Relaxed structures: MgTiRh4Zn2

The Ti and Zn atoms of MgTiRh4Zn2 were arranged in different patterns on the sites that they share. All patterns used one cell of 16 atoms with 6 of these sites, and the atoms and the lattice relaxed.

MgTiRh4Zn2 (P4/mmm), P4/mmm order with 100% unlike pairs, relaxed in r2SCAN:
{"group": "P4/mmm", "cell": {"a": 4.268, "c": 6.084}, "sites": [["Mg", "1a", 0, 0, 0], ["Rh", "4i", 0, 0.5, 0.2545], ["Ti", "1d", 0.5, 0.5, 0.5], ["Zn", "1b", 0, 0, 0.5], ["Zn", "1c", 0.5, 0.5, 0]]}

MgTiRh4Zn2 (P4/mmm), P4/mmm order with 100% unlike pairs, relaxed in PBEsol:
{"group": "P4/mmm", "cell": {"a": 4.249, "c": 6.064}, "sites": [["Mg", "1a", 0, 0, 0], ["Rh", "4i", 0, 0.5, 0.2548], ["Ti", "1d", 0.5, 0.5, 0.5], ["Zn", "1b", 0, 0, 0.5], ["Zn", "1c", 0.5, 0.5, 0]]}

MgTiRh4Zn2 (P4/mmm), P4/mmm order with 67% unlike pairs, relaxed in r2SCAN:
{"group": "P4/mmm", "cell": {"a": 4.235, "c": 6.172}, "sites": [["Mg", "1a", 0, 0, 0], ["Rh", "4i", 0, 0.5, 0.2548], ["Ti", "1b", 0, 0, 0.5], ["Zn", "1c", 0.5, 0.5, 0], ["Zn", "1d", 0.5, 0.5, 0.5]]}

MgTiRh4Zn2 (P4/mmm), P4/mmm order with 67% unlike pairs, relaxed in PBEsol:
{"group": "P4/mmm", "cell": {"a": 4.213, "c": 6.158}, "sites": [["Mg", "1a", 0, 0, 0], ["Rh", "4i", 0, 0.5, 0.2551], ["Ti", "1b", 0, 0, 0.5], ["Zn", "1c", 0.5, 0.5, 0], ["Zn", "1d", 0.5, 0.5, 0.5]]}

MgTiRh4Zn2 (I-4m2), relaxed in PBEsol:
{"group": "I-4m2", "cell": {"a": 6.031, "c": 12.023}, "sites": [["Mg", "4e", 0, 0, 0.2504], ["Rh", "16j", 0.2477, 0.2519, 0.8773], ["Ti", "2a", 0, 0, 0], ["Ti", "2c", 0, 0.5, 0.25], ["Zn", "2b", 0, 0, 0.5], ["Zn", "2d", 0, 0.5, 0.75], ["Zn", "4f", 0, 0.5, 0.0047]]}

MgTiRh4Zn2 (P4/mmm), P4/mmm order with 33% unlike pairs, relaxed in r2SCAN:
{"group": "P4/mmm", "cell": {"a": 4.301, "c": 5.989}, "sites": [["Mg", "1a", 0, 0, 0], ["Rh", "4i", 0, 0.5, 0.2548], ["Ti", "1c", 0.5, 0.5, 0], ["Zn", "1b", 0, 0, 0.5], ["Zn", "1d", 0.5, 0.5, 0.5]]}

MgTiRh4Zn2 (P4/mmm), P4/mmm order with 33% unlike pairs, relaxed in PBEsol:
{"group": "P4/mmm", "cell": {"a": 4.283, "c": 5.961}, "sites": [["Mg", "1a", 0, 0, 0], ["Rh", "4i", 0, 0.5, 0.2553], ["Ti", "1c", 0.5, 0.5, 0], ["Zn", "1b", 0, 0, 0.5], ["Zn", "1d", 0.5, 0.5, 0.5]]}
